Relaxed structures: LuHBrI

In LuHBrI, every Lu atom was replaced by Sc, In, La or Bi. Each began in the structure of LuHBrI, and the atoms and the lattice relaxed within its symmetry.

LuHBrI (P3m1), relaxed in r2SCAN+D3(BJ) (VASP):
{"group": "P3m1", "cell": {"a": 3.82, "c": 29.389}, "sites": [["Br", "1b", "1/3", "2/3", 0.4431], ["Br", "1b", "1/3", "2/3", 0.9432], ["Br", "1c", "2/3", "1/3", 0.0517], ["Br", "1c", "2/3", "1/3", 0.6931], ["H", "1b", "1/3", "2/3", 0.1158], ["H", "1b", "1/3", "2/3", 0.629], ["H", "1c", "2/3", "1/3", 0.379], ["H", "1c", "2/3", "1/3", 0.8791], ["I", "1b", "1/3", "2/3", 0.3081], ["I", "1b", "1/3", "2/3", 0.8082], ["I", "1c", "2/3", "1/3", 0.1867], ["I", "1c", "2/3", "1/3", 0.5581], ["Lu", "1a", 0, 0, 0.1145], ["Lu", "1a", 0, 0, 0.38], ["Lu", "1a", 0, 0, 0.6301], ["Lu", "1a", 0, 0, 0.8802]]}

ScHBrI (P3m1), relaxed in rev-vdW-DF2 (VASP):
{"group": "P3m1", "cell": {"a": 3.696, "c": 28.879}, "sites": [["Br", "1b", "1/3", "2/3", 0.4423], ["Br", "1b", "1/3", "2/3", 0.9425], ["Br", "1c", "2/3", "1/3", 0.0527], ["Br", "1c", "2/3", "1/3", 0.6924], ["H", "1b", "1/3", "2/3", 0.1168], ["H", "1b", "1/3", "2/3", 0.6283], ["H", "1c", "2/3", "1/3", 0.3782], ["H", "1c", "2/3", "1/3", 0.8785], ["I", "1b", "1/3", "2/3", 0.3089], ["I", "1b", "1/3", "2/3", 0.8091], ["I", "1c", "2/3", "1/3", 0.1861], ["I", "1c", "2/3", "1/3", 0.559], ["Sc", "1a", 0, 0, 0.1147], ["Sc", "1a", 0, 0, 0.38], ["Sc", "1a", 0, 0, 0.6301], ["Sc", "1a", 0, 0, 0.8802]]}

InHBrI (P3m1), unstable to distortion according to a learned potential, relaxed in rev-vdW-DF2 (VASP):
{"group": "P3m1", "cell": {"a": 3.684, "c": 31.748}, "sites": [["Br", "1b", "1/3", "2/3", 0.4478], ["Br", "1b", "1/3", "2/3", 0.9489], ["Br", "1c", "2/3", "1/3", 0.046], ["Br", "1c", "2/3", "1/3", 0.6986], ["H", "1b", "1/3", "2/3", 0.1175], ["H", "1b", "1/3", "2/3", 0.6267], ["H", "1c", "2/3", "1/3", 0.3761], ["H", "1c", "2/3", "1/3", 0.877], ["I", "1b", "1/3", "2/3", 0.3003], ["I", "1b", "1/3", "2/3", 0.801], ["I", "1c", "2/3", "1/3", 0.1931], ["I", "1c", "2/3", "1/3", 0.5504], ["In", "1a", 0, 0, 0.1082], ["In", "1a", 0, 0, 0.3853], ["In", "1a", 0, 0, 0.6363], ["In", "1a", 0, 0, 0.8868]]}

LaHBrI (P3m1), relaxed in rev-vdW-DF2 (VASP):
{"group": "P3m1", "cell": {"a": 4.15, "c": 29.363}, "sites": [["Br", "1b", "1/3", "2/3", 0.4456], ["Br", "1b", "1/3", "2/3", 0.9458], ["Br", "1c", "2/3", "1/3", 0.0493], ["Br", "1c", "2/3", "1/3", 0.6956], ["H", "1b", "1/3", "2/3", 0.116], ["H", "1b", "1/3", "2/3", 0.629], ["H", "1c", "2/3", "1/3", 0.3789], ["H", "1c", "2/3", "1/3", 0.8791], ["I", "1b", "1/3", "2/3", 0.305], ["I", "1b", "1/3", "2/3", 0.8052], ["I", "1c", "2/3", "1/3", 0.1898], ["I", "1c", "2/3", "1/3", 0.5551], ["La", "1a", 0, 0, 0.1145], ["La", "1a", 0, 0, 0.3803], ["La", "1a", 0, 0, 0.6303], ["La", "1a", 0, 0, 0.8804]]}

BiHBrI (P3m1), unstable to distortion according to a learned potential, relaxed in rev-vdW-DF2 (VASP):
{"group": "P3m1", "cell": {"a": 4.008, "c": 29.823}, "sites": [["Bi", "1a", 0, 0, 0.1152], ["Bi", "1a", 0, 0, 0.3793], ["Bi", "1a", 0, 0, 0.6292], ["Bi", "1a", 0, 0, 0.8799], ["Br", "1b", "1/3", "2/3", 0.4467], ["Br", "1b", "1/3", "2/3", 0.9472], ["Br", "1c", "2/3", "1/3", 0.0485], ["Br", "1c", "2/3", "1/3", 0.6966], ["H", "1b", "1/3", "2/3", 0.1161], ["H", "1b", "1/3", "2/3", 0.629], ["H", "1c", "2/3", "1/3", 0.379], ["H", "1c", "2/3", "1/3", 0.8796], ["I", "1b", "1/3", "2/3", 0.304], ["I", "1b", "1/3", "2/3", 0.8045], ["I", "1c", "2/3", "1/3", 0.1911], ["I", "1c", "2/3", "1/3", 0.5539]]}

LaHBrI (P3m1), held on the lattice of LuHBrI, relaxed in r2SCAN+D3(BJ) (VASP):
{"group": "P3m1", "cell": {"a": 3.82, "c": 29.4}, "sites": [["Br", "1b", "1/3", "2/3", 0.4491], ["Br", "1b", "1/3", "2/3", 0.9493], ["Br", "1c", "2/3", "1/3", 0.046], ["Br", "1c", "2/3", "1/3", 0.6992], ["H", "1b", "1/3", "2/3", 0.117], ["H", "1b", "1/3", "2/3", 0.6283], ["H", "1c", "2/3", "1/3", 0.3782], ["H", "1c", "2/3", "1/3", 0.8784], ["I", "1b", "1/3", "2/3", 0.302], ["I", "1b", "1/3", "2/3", 0.8022], ["I", "1c", "2/3", "1/3", 0.1931], ["I", "1c", "2/3", "1/3", 0.5521], ["La", "1a", 0, 0, 0.1149], ["La", "1a", 0, 0, 0.38], ["La", "1a", 0, 0, 0.6301], ["La", "1a", 0, 0, 0.8802]]}

LaHBrI (P3m1), held on the lattice of LuHBrI, relaxed in rev-vdW-DF2 (VASP):
{"group": "P3m1", "cell": {"a": 3.814, "c": 29.279}, "sites": [["Br", "1b", "1/3", "2/3", 0.4495], ["Br", "1b", "1/3", "2/3", 0.9497], ["Br", "1c", "2/3", "1/3", 0.046], ["Br", "1c", "2/3", "1/3", 0.6996], ["H", "1b", "1/3", "2/3", 0.1179], ["H", "1b", "1/3", "2/3", 0.6278], ["H", "1c", "2/3", "1/3", 0.3777], ["H", "1c", "2/3", "1/3", 0.8779], ["I", "1b", "1/3", "2/3", 0.3015], ["I", "1b", "1/3", "2/3", 0.8017], ["I", "1c", "2/3", "1/3", 0.1939], ["I", "1c", "2/3", "1/3", 0.5516], ["La", "1a", 0, 0, 0.1154], ["La", "1a", 0, 0, 0.3799], ["La", "1a", 0, 0, 0.63], ["La", "1a", 0, 0, 0.8801]]}
